Crystal record: Cd6MgZnS6Se2 (Fmm2)

Cd6MgZnS6Se2 was modelled from Cd3ZnS3Se (Pmm2; itself made from CdS by substitution) by replacing 50% of the Zn by Mg in an ordered pattern.

Method
VASP relaxed the cell in HSE06, with PBE PAW potentials (Mg, S, Zn, Se, Cd), a 450 eV cutoff, Gaussian smearing of 0.02 eV, 25% exact exchange screened at 0.2 1/Å, and energies, forces and stresses corrected to twice the k-points along each axis by r2SCAN's change. A copy was also relaxed with r2SCAN (VASP).

Computing times, on virtual CPUs of a shared Intel Xeon server
Method | k-points | One run
HSE06 (VASP) | 2×2×2 | not given
r2SCAN (VASP) | 4×4×4 | not given
GLLB-SC (GPAW) | 4×4×4 | 18 min on 2 CPUs
One run is the wall time to compute the 16-atom cell from scratch, at fixed geometry with those k-points, plus any analysis of its bands, orbitals and charges, which differs between methods. Semilocal runs correct the energies, forces and stresses of HSE06 (VASP) for a coarse k-mesh, and a single run's time leaves them out.

The formation energy's elemental references include the S8 molecule. The HSE06 k-mesh is coarse, which can put its gap about 0.1 eV off.

Structure
data_Cd6MgZnS6Se2
_symmetry_space_group_name_H-M 'Fmm2'
_symmetry_Int_Tables_number 42
_cell_length_a 8.288
_cell_length_b 8.288
_cell_length_c 23.479
_cell_angle_alpha 90
_cell_angle_beta 90
_cell_angle_gamma 90
loop_
_atom_site_label
_atom_site_fract_x
_atom_site_fract_y
_atom_site_fract_z
S1 0.2564 0 0.1774
S2 0.2516 0 0.4429
S3 0 0.2564 0.0695
Mg1 0 0 0.1234
Zn1 0 0 0.6234
Se1 0 0.2483 0.3102
Cd1 0.25 0.25 0.0062
Cd2 0.25 0.25 0.2408
Cd3 0 0 0.3804
Cd4 0 0 0.8787

Properties
Property | HSE06 | r2SCAN
Band gap (eV) | 2.14 | 1.61
Formation energy (eV/atom) | −0.859 | −0.901
Volume per atom (Å³) | 25.20 | 25.07

In HSE06 the gap is direct in this ordered cell; the valence edge is mainly Se p and S p; the conduction edge is mainly Cd s and S s. vdW-DF3-opt1 typically makes a semiconductor's gap 1.2 eV too narrow. VdW-DF3-opt1 in the program Quantum ESPRESSO disagrees on the band gap, giving 0.93 eV. All-electron PBEsol in the program FLEUR disagrees on the band gap, giving 1.00 eV.

Stability
At 0 K, the machine-learned potential PET-OMAD-S finds no imaginary vibration in a supercell of 64 atoms.